Relaxed structures: InAl2PAs2

In InAl2PAs2, every In atom was replaced by Ga or Sb. Each began in the structure of InAl2PAs2, and the atoms and the lattice relaxed within its symmetry.

GaAl2PAs2 (Imm2), held on the lattice of InAl2PAs2, relaxed in PBE (VASP):
{"group": "Imm2", "cell": {"a": 4.108, "b": 12.265, "c": 5.805}, "sites": [["Al", "4d", 0, 0.162, 0.0053], ["As", "4d", 0, 0.3334, 0.251], ["Ga", "2b", 0, 0.5, 0.9891], ["P", "2a", 0, 0, 0.2483]]}
